Relaxed structures: Hf4TeS

The S and Te atoms of Hf4TeS were arranged in different patterns on the sites that they share. All patterns used one cell of 24 atoms with 8 of these sites, and the atoms and the lattice relaxed.

Hf4TeS (P-6m2), P-6m2 order with 0% unlike pairs, relaxed in r2SCAN:
{"group": "P-6m2", "cell": {"a": 3.463, "c": 12.333}, "sites": [["Hf", "2g", 0, 0, 0.3579], ["Hf", "2i", "2/3", "1/3", 0.1719], ["S", "1d", "1/3", "2/3", 0.5], ["Te", "1c", "1/3", "2/3", 0]]}

Hf4TeS (P-6m2), P-6m2 order with 0% unlike pairs, relaxed in PBEsol:
{"group": "P-6m2", "cell": {"a": 3.42, "c": 12.274}, "sites": [["Hf", "2g", 0, 0, 0.1724], ["Hf", "2h", "1/3", "2/3", 0.3592], ["S", "1f", "2/3", "1/3", 0.5], ["Te", "1e", "2/3", "1/3", 0]]}

Hf4TeS (Pmma), relaxed in r2SCAN:
{"group": "Pmma", "cell": {"a": 12.301, "b": 3.475, "c": 6.039}, "sites": [["Hf", "4i", 0.0867, 0, 0.1822], ["Hf", "4j", 0.0996, 0.5, 0.6513], ["S", "2e", 0.25, 0, 0.4972], ["Te", "2f", 0.25, 0.5, 0.0087]]}

Hf4TeS (Pmma), relaxed in PBEsol:
{"group": "Pmma", "cell": {"a": 12.242, "b": 3.43, "c": 5.959}, "sites": [["Hf", "4i", 0.0862, 0, 0.1831], ["Hf", "4j", 0.1008, 0.5, 0.65], ["S", "2e", 0.25, 0, 0.4959], ["Te", "2f", 0.25, 0.5, 0.0099]]}

Hf4TeS (P-6m2), P-6m2 order with 50% unlike pairs, relaxed in PBEsol:
{"group": "P-6m2", "cell": {"a": 6.87, "c": 12.259}, "sites": [["Hf", "2h", "1/3", "2/3", 0.3344], ["Hf", "2i", "2/3", "1/3", 0.1453], ["Hf", "6n", 0.1746, 0.3492, 0.1495], ["Hf", "6n", 0.3204, 0.1602, 0.3353], ["S", "1b", 0, 0, 0.5], ["S", "3j", 0.0006, 0.5003, 0], ["Te", "1a", 0, 0, 0], ["Te", "3k", 0.5005, 0.001, 0.5]]}

Hf4TeS (Amm2), relaxed in PBEsol:
{"group": "Amm2", "cell": {"a": 12.25, "b": 6.864, "c": 11.898}, "sites": [["Hf", "4c", 0.1585, 0, 0.0075], ["Hf", "4c", 0.1716, 0, 0.4992], ["Hf", "4c", 0.3455, 0, 0.8418], ["Hf", "4c", 0.3589, 0, 0.3331], ["Hf", "8f", 0.1644, 0.2395, 0.2463], ["Hf", "8f", 0.3509, 0.2372, 0.0796], ["S", "2a", 0, 0, 0.167], ["S", "2b", 0.5, 0, 0.1652], ["S", "4e", 0.5, 0.2454, 0.9171], ["Te", "2a", 0, 0, 0.6647], ["Te", "2b", 0.5, 0, 0.6697], ["Te", "4d", 0, 0.2453, 0.4156]]}
